Nb2IrZn (P4/mmm)

This crystal was modelled from Nb2IrPd (P4/mmm) by replacing Pd by Zn.

Structure relaxed by r2SCAN in our DFT code. Relaxed separately: PBEsol (our DFT code).

Computing times, on virtual CPUs of a shared AMD EPYC server
Method | k-points | One run
r2SCAN (our DFT code) | 13×13×5 | 24 s on 1 CPU
PBEsol (our DFT code) | 13×13×5 | 20 s on 1 CPU
MS2 (VASP) | 13×13×5 | not given
HSE06 (our DFT code) | 11×11×4 | 51 s on 2 CPUs
One run is the wall time to compute the 4-atom cell from scratch, at fixed geometry with those k-points, plus any analysis of its bands, orbitals and charges, which differs between methods.

The plasma energy is the unscreened one, from the bands' slopes on the Fermi surface, which was sampled on a fine grid of its own, and not on the k-mesh. It is not the plasmon's energy, which is shifted by transitions between bands. Among metals that have been measured, Drude fits to optical data mostly come within 10% of such values for simple and noble metals. They are up to about 40% lower for transition metals and their compounds, and lower still for strongly correlated ones. The mean over directions is a root mean square. Spin-orbit coupling can matter with Ir: in tests on metals with 5d elements, it lowered the plasma energy by 5% typically and 17% at most. The resistivity is only the part that phonons cause in a perfect, ordered crystal, by the Boltzmann equation with harmonic phonons and no thermal expansion. In tests, half of 74 compounds measured 1.1 to 2 times r2SCAN's value, or 1.2 to 2.1 times PBEsol's, in part from their defects. A quarter measured more, carbides often several times as much, and a few about a third less than was computed. Spin-orbit coupling is left out, and can matter with Ir: in tests with Ta, W, Re, Ir and Pt, leaving it out put the resistivity 4 to 36% low. The mean over directions is the inverse of the mean conductivity, and is near a polycrystal's value.

data_Nb2IrZn
_symmetry_space_group_name_H-M 'P4/mmm'
_symmetry_Int_Tables_number 123
_cell_length_a 2.857
_cell_length_b 2.857
_cell_length_c 7.817
_cell_angle_alpha 90
_cell_angle_beta 90
_cell_angle_gamma 90
loop_
_atom_site_label
_atom_site_fract_x
_atom_site_fract_y
_atom_site_fract_z
Nb1 0 0 0.2433
Zn1 0.5 0.5 0.5
Ir1 0.5 0.5 0

Property | r2SCAN | PBEsol
Formation energy (eV/atom) | −0.326 | −0.285
Volume per atom (Å³) | 15.95 | 15.63
Resistivity from phonons at 300 K (mean over directions), in μΩ cm | n/a | 27.6
Drude plasma energy (mean over directions), in eV | 5.91 | 5.96

It has no band gap in r2SCAN, and the states at the Fermi level are mainly Nb d. It has none in HSE06 either.

At 0 K, r2SCAN finds an imaginary vibration in a supercell of 576 atoms, which may only come from too few k-points, though PBEsol finds no imaginary vibration in a supercell of 200 atoms.